Relaxed structures: WMoSi4

Films of WMoSi4 with (101) faces were cut to different thicknesses. Each has the bulk's composition, and bare surfaces. The in-plane lattice was held at the bulk's, and all atoms relaxed.

The (101) surface of WMoSi4 (P4/mmm), 5.9 Å film, relaxed in PBEsol (VASP):
12
Lattice="8.4488 0 0 0 3.1984 0 0 0 17.9503" pbc="T T F"
Si 4.738 0 6.666
Si 0.521 1.599 6.653
Mo 7.181 0 7.537
W 2.946 1.599 7.553
Si 1.184 0 8.474
Si 5.436 1.599 8.485
Si 3.633 0 9.477
Si 7.83 1.599 9.465
Mo 6.086 0 10.414
W 1.871 1.599 10.397
Si 0.08 0 11.284
Si 4.297 1.599 11.297

The (101) surface of WMoSi4 (P4/mmm), 8.9 Å film, relaxed in PBEsol (VASP):
18
Lattice="8.4488 0 0 0 3.1984 0 0 0 20.9128" pbc="T T F"
Si 4.727 0 6.64
Si 0.515 1.599 6.636
Mo 7.191 0 7.559
W 2.961 1.599 7.575
Si 1.188 0 8.454
Si 5.43 1.599 8.453
Si 7.824 1.599 9.447
Si 3.622 0 9.464
Mo 6.028 0 10.456
W 1.804 1.599 10.456
Si 8.434 0 11.449
Si 4.232 1.599 11.466
Si 2.419 0 12.458
Si 6.626 1.599 12.46
W 0.647 1.599 13.338
Mo 4.864 0 13.354
Si 7.329 0 14.273
Si 3.092 1.599 14.276

The (101) surface of WMoSi4 (P4/mmm), 11.9 Å film, relaxed in PBEsol (VASP):
24
Lattice="8.4488 0 0 0 3.1984 0 0 0 23.8753" pbc="T T F"
Si 4.718 0 6.636
Si 0.506 1.599 6.634
Mo 7.184 0 7.564
W 2.952 1.599 7.575
Si 1.178 0 8.455
Si 5.42 1.599 8.452
Si 7.815 1.599 9.443
Si 3.609 0 9.46
Mo 6.019 0 10.475
W 1.795 1.599 10.474
Si 8.434 0 11.439
Si 4.225 1.599 11.445
Si 2.411 0 12.437
Si 6.62 1.599 12.43
Mo 4.826 0 13.4
W 0.602 1.599 13.401
Si 7.237 0 14.415
Si 3.03 1.599 14.432
Si 1.219 0 15.42
Si 5.426 1.599 15.423
Mo 3.661 0 16.312
W 7.894 1.599 16.3
Si 6.128 0 17.239
Si 1.891 1.599 17.241
